Relaxed structures: PdTeSe

Biaxial strain was applied to PdTeSe in the (11-20) plane. Positive strain is tensile. The atoms and the rest of the lattice relaxed, so that the only stress is the imposed one.

PdTeSe (P3m1), relaxed in PBE+D3(BJ) (GPAW):
{"group": "P3m1", "cell": {"a": 3.912, "c": 14.579}, "sites": [["Pd", "1a", 0, 0, 0.013], ["Pd", "1a", 0, 0, 0.326], ["Pd", "1a", 0, 0, 0.6579], ["Se", "1b", "1/3", "2/3", 0.2405], ["Se", "1b", "1/3", "2/3", 0.5707], ["Se", "1c", "2/3", "1/3", 0.099], ["Te", "1b", "1/3", "2/3", 0.9175], ["Te", "1c", "2/3", "1/3", 0.4212], ["Te", "1c", "2/3", "1/3", 0.7543]]}

PdTeSe (P3m1), relaxed in rev-vdW-DF2 (CP2K):
{"group": "P3m1", "cell": {"a": 3.956, "c": 15.19}, "sites": [["Pd", "1a", 0, 0, 0.0161], ["Pd", "1a", 0, 0, 0.3246], ["Pd", "1a", 0, 0, 0.6553], ["Se", "1b", "1/3", "2/3", 0.2421], ["Se", "1b", "1/3", "2/3", 0.5716], ["Se", "1c", "2/3", "1/3", 0.0992], ["Te", "1b", "1/3", "2/3", 0.9219], ["Te", "1c", "2/3", "1/3", 0.4188], ["Te", "1c", "2/3", "1/3", 0.7505]]}

PdTeSe (P3m1), -2% biaxial strain in the (11-20) plane, relaxed in PBE+D3(BJ) (GPAW):
{"group": "Cm", "cell": {"a": 6.641, "b": 3.989, "c": 14.277, "beta": 90.0}, "sites": [["Pd", "2a", 0.0028, 0, 0.658], ["Pd", "2a", 0.0049, 0, 0.3258], ["Pd", "2a", 0.4923, 0.5, 0.0129], ["Se", "2a", 0.1503, 0.5, 0.0999], ["Se", "2a", 0.3431, 0, 0.5699], ["Se", "2a", 0.3473, 0, 0.2395], ["Te", "2a", 0.1626, 0.5, 0.7555], ["Te", "2a", 0.1634, 0.5, 0.4222], ["Te", "2a", 0.3333, 0, 0.9163]]}

PdTeSe (P3m1), -2% biaxial strain in the (11-20) plane, relaxed in rev-vdW-DF2 (CP2K):
{"group": "Cm", "cell": {"a": 6.714, "b": 4.023, "c": 14.888, "beta": 90.0}, "sites": [["Pd", "2a", 0.0023, 0, 0.6559], ["Pd", "2a", 0.0042, 0, 0.3244], ["Pd", "2a", 0.4936, 0.5, 0.0156], ["Se", "2a", 0.1539, 0.5, 0.0998], ["Se", "2a", 0.3405, 0, 0.571], ["Se", "2a", 0.3445, 0, 0.2408], ["Te", "2a", 0.1637, 0.5, 0.7525], ["Te", "2a", 0.1644, 0.5, 0.4201], ["Te", "2a", 0.333, 0, 0.9198]]}

PdTeSe (P3m1), -1% biaxial strain in the (11-20) plane, relaxed in PBE+D3(BJ) (GPAW):
{"group": "Cm", "cell": {"a": 6.709, "b": 3.953, "c": 14.423, "beta": 90.0}, "sites": [["Pd", "2a", 0.0018, 0, 0.658], ["Pd", "2a", 0.0029, 0, 0.3259], ["Pd", "2a", 0.4953, 0.5, 0.013], ["Se", "2a", 0.157, 0.5, 0.0994], ["Se", "2a", 0.3392, 0, 0.5704], ["Se", "2a", 0.3414, 0, 0.24], ["Te", "2a", 0.1645, 0.5, 0.7548], ["Te", "2a", 0.1649, 0.5, 0.4216], ["Te", "2a", 0.333, 0, 0.917]]}

PdTeSe (P3m1), -1% biaxial strain in the (11-20) plane, relaxed in rev-vdW-DF2 (CP2K):
{"group": "Cm", "cell": {"a": 6.783, "b": 3.989, "c": 15.04, "beta": 90.0}, "sites": [["Pd", "2a", 0.0011, 0, 0.6557], ["Pd", "2a", 0.002, 0, 0.3244], ["Pd", "2a", 0.497, 0.5, 0.0158], ["Se", "2a", 0.1604, 0.5, 0.0995], ["Se", "2a", 0.3368, 0, 0.5714], ["Se", "2a", 0.3388, 0, 0.2414], ["Te", "2a", 0.1652, 0.5, 0.7517], ["Te", "2a", 0.1654, 0.5, 0.4194], ["Te", "2a", 0.3333, 0, 0.9208]]}

PdTeSe (P3m1), +1% biaxial strain in the (11-20) plane, relaxed in PBE+D3(BJ) (GPAW):
{"group": "Cm", "cell": {"a": 6.845, "b": 3.874, "c": 14.714, "beta": 90.0}, "sites": [["Pd", "2a", 0.0017, 0, 0.3422], ["Pd", "2a", 0.0022, 0, 0.6739], ["Pd", "2a", 0.4961, 0.5, 0.9871], ["Se", "2a", 0.1715, 0.5, 0.429], ["Se", "2a", 0.173, 0.5, 0.759], ["Se", "2a", 0.3257, 0, 0.9014], ["Te", "2a", 0.1663, 0.5, 0.0822], ["Te", "2a", 0.3317, 0, 0.579], ["Te", "2a", 0.3317, 0, 0.2462]]}

PdTeSe (P3m1), +1% biaxial strain in the (11-20) plane, relaxed in rev-vdW-DF2 (CP2K):
{"group": "Cm", "cell": {"a": 6.92, "b": 3.922, "c": 15.344, "beta": 90.0}, "sites": [["Pd", "2a", 0.0012, 0, 0.3453], ["Pd", "2a", 0.002, 0, 0.6753], ["Pd", "2a", 0.4969, 0.5, 0.9834], ["Se", "2a", 0.17, 0.5, 0.4283], ["Se", "2a", 0.1718, 0.5, 0.7572], ["Se", "2a", 0.3274, 0, 0.9009], ["Te", "2a", 0.1663, 0.5, 0.0769], ["Te", "2a", 0.3321, 0, 0.2508], ["Te", "2a", 0.3323, 0, 0.5818]]}

PdTeSe (P3m1), +2% biaxial strain in the (11-20) plane, relaxed in PBE+D3(BJ) (GPAW):
{"group": "Cm", "cell": {"a": 6.912, "b": 3.83, "c": 14.86, "beta": 90.0}, "sites": [["Pd", "2a", 0.0037, 0, 0.3424], ["Pd", "2a", 0.0046, 0, 0.6738], ["Pd", "2a", 0.4916, 0.5, 0.987], ["Se", "2a", 0.1771, 0.5, 0.429], ["Se", "2a", 0.1798, 0.5, 0.7587], ["Se", "2a", 0.3173, 0, 0.9015], ["Te", "2a", 0.1658, 0.5, 0.0819], ["Te", "2a", 0.3298, 0, 0.5791], ["Te", "2a", 0.3303, 0, 0.2467]]}

PdTeSe (P3m1), +2% biaxial strain in the (11-20) plane, relaxed in rev-vdW-DF2 (CP2K):
{"group": "Cm", "cell": {"a": 6.988, "b": 3.887, "c": 15.496, "beta": 90.0}, "sites": [["Pd", "2a", 0.0034, 0, 0.3455], ["Pd", "2a", 0.0049, 0, 0.6753], ["Pd", "2a", 0.4918, 0.5, 0.9831], ["Se", "2a", 0.1746, 0.5, 0.4279], ["Se", "2a", 0.178, 0.5, 0.7567], ["Se", "2a", 0.3193, 0, 0.9013], ["Te", "2a", 0.1642, 0.5, 0.0761], ["Te", "2a", 0.3318, 0, 0.2517], ["Te", "2a", 0.332, 0, 0.5824]]}

PdTeSe (P3m1), +2% biaxial strain in the (11-20) plane, other dimensions held, relaxed in PBE+D3(BJ) (GPAW):
{"group": "Cm", "cell": {"a": 6.912, "b": 3.913, "c": 14.86, "beta": 90.0}, "sites": [["Pd", "2a", 0.0019, 0, 0.3422], ["Pd", "2a", 0.0028, 0, 0.6734], ["Pd", "2a", 0.4953, 0.5, 0.9875], ["Se", "2a", 0.1714, 0.5, 0.4277], ["Se", "2a", 0.1733, 0.5, 0.7571], ["Se", "2a", 0.3252, 0, 0.9031], ["Te", "2a", 0.1653, 0.5, 0.0807], ["Te", "2a", 0.3323, 0, 0.2481], ["Te", "2a", 0.3325, 0, 0.5803]]}

PdTeSe (P3m1), +2% biaxial strain in the (11-20) plane, other dimensions held, relaxed in rev-vdW-DF2 (CP2K):
{"group": "Cm", "cell": {"a": 6.988, "b": 3.955, "c": 15.496, "beta": 90.0}, "sites": [["Pd", "2a", 0.0015, 0, 0.346], ["Pd", "2a", 0.002, 0, 0.6751], ["Pd", "2a", 0.4966, 0.5, 0.9828], ["Se", "2a", 0.1702, 0.5, 0.4276], ["Se", "2a", 0.1718, 0.5, 0.7555], ["Se", "2a", 0.3271, 0, 0.9018], ["Te", "2a", 0.166, 0.5, 0.0743], ["Te", "2a", 0.3323, 0, 0.5834], ["Te", "2a", 0.3324, 0, 0.2535]]}
